Relaxed structures: In3GaSe3S

Biaxial strain was applied to In3GaSe3S in the (0001) plane. Positive strain is tensile. Indices refer to the conventional cell of the ordered crystal (P3m1). The atoms and the rest of the lattice relaxed, so that the only stress is the imposed one.

In3GaSe3S (P3m1), relaxed in PBE+D3(BJ) (VASP):
{"group": "P3m1", "cell": {"a": 3.925, "c": 16.45}, "sites": [["Ga", "1c", "2/3", "1/3", 0.6705], ["In", "1a", 0, 0, 0.1641], ["In", "1a", 0, 0, 0.3335], ["In", "1c", "2/3", "1/3", 0.8304], ["S", "1a", 0, 0, 0.9008], ["Se", "1a", 0, 0, 0.6026], ["Se", "1c", "2/3", "1/3", 0.0825], ["Se", "1c", "2/3", "1/3", 0.4156]]}

In3GaSe3S (P3m1), -1.5% biaxial strain in the (0001) plane, relaxed in PBE+D3(BJ) (VASP):
{"group": "P3m1", "cell": {"a": 3.867, "c": 16.597}, "sites": [["Ga", "1c", "2/3", "1/3", 0.6711], ["In", "1a", 0, 0, 0.165], ["In", "1a", 0, 0, 0.3327], ["In", "1c", "2/3", "1/3", 0.8294], ["S", "1a", 0, 0, 0.9013], ["Se", "1a", 0, 0, 0.6022], ["Se", "1c", "2/3", "1/3", 0.0821], ["Se", "1c", "2/3", "1/3", 0.4161]]}

In3GaSe3S (P3m1), -0.75% biaxial strain in the (0001) plane, relaxed in PBE+D3(BJ) (VASP):
{"group": "P3m1", "cell": {"a": 3.896, "c": 16.525}, "sites": [["Ga", "1c", "2/3", "1/3", 0.6708], ["In", "1a", 0, 0, 0.1646], ["In", "1a", 0, 0, 0.333], ["In", "1c", "2/3", "1/3", 0.8299], ["S", "1a", 0, 0, 0.9011], ["Se", "1a", 0, 0, 0.6024], ["Se", "1c", "2/3", "1/3", 0.0824], ["Se", "1c", "2/3", "1/3", 0.4158]]}

In3GaSe3S (P3m1), +1.5% biaxial strain in the (0001) plane, other dimensions held, relaxed in PBE+D3(BJ) (VASP):
{"group": "P3m1", "cell": {"a": 3.984, "c": 16.453}, "sites": [["Ga", "1c", "2/3", "1/3", 0.6705], ["In", "1a", 0, 0, 0.1638], ["In", "1a", 0, 0, 0.3337], ["In", "1c", "2/3", "1/3", 0.8309], ["S", "1a", 0, 0, 0.8992], ["Se", "1a", 0, 0, 0.6041], ["Se", "1c", "2/3", "1/3", 0.0839], ["Se", "1c", "2/3", "1/3", 0.414]]}
